Cu2GaAlO4 (P-3m1)

The starting structure is that of CuGaO2 (P6_3/mmc), with 1/2 of the Ga replaced by Al in one ordered arrangement.

How was it computed?
The geometry is from PBE (VASP, 520 eV cutoff) under symmetry constraints. Single-point runs followed with the hybrid HSE06 (our DFT code). Values from PBE+U (our DFT code; an effective U of 7 eV on Cu d (orthogonalised atomic orbitals)) and the machine-learned potential MACE-MPA-0 follow a separate relaxation.

Computing times, on virtual CPUs of a shared Intel Xeon (Granite Rapids) server
Method | k-points | One run
PBE (VASP) | 10×10×2 | not given
PBE+U (our DFT code) | 10×10×2 | 44 s on 1 CPU
r2SCAN+rVV10 (our DFT code) | 10×10×2 | 22 s on 1 CPU
HSE06 (our DFT code) | 5×5×1 | 22 s on 1 CPU
MACE-MPA-0 | n/a | under 1 s on 1 CPU
One run is the wall time to compute the 8-atom cell from scratch, at fixed geometry with those k-points, plus any analysis of its bands, orbitals and charges, which differs between methods.

Where are the atoms?
Trigonal, P-3m1 (No. 164), with a = 2.951 Å, c = 11.503 Å
O 2d (1/3, 2/3, 0.4092), 2d (1/3, 2/3, 0.0826)
Al 1a (0, 0, 0)
Cu 2d (1/3, 2/3, 0.2461)
Ga 1b (0, 0, 1/2)

Al has 6 O at 1.95 Å; Ga has 6 O at 2.00 Å.

What does the calculation predict?
Band gap (eV): PBE gives 1.20, HSE06 gives 2.67, PBE+U gives 1.95
Formation energy (eV/atom): PBE gives −1.689, MACE-MPA-0 gives −1.827
Volume per atom (Å³): PBE gives 10.84, PBE+U gives 10.93, MACE-MPA-0 gives 10.86
Mean static permittivity: PBE gives 10.1
Bulk modulus (GPa): PBE gives 159, MACE-MPA-0 gives 151
Harmonic-mean electron mass (m_e): PBE gives 0.520, PBE+U gives 0.408
Long-wavelength refractive index: PBE gives 2.38
Shear modulus (GPa): PBE gives 68, MACE-MPA-0 gives 64
Debye temperature from elasticity (K): PBE gives 528, MACE-MPA-0 gives 514
Highest TO phonon at Γ (cm⁻¹): PBE gives 747, MACE-MPA-0 gives 724

In PBE the gap is indirect; the valence edge is mainly Cu d.

What is known of its stability?
At 0 K, PBE finds no imaginary vibration at the zone centre.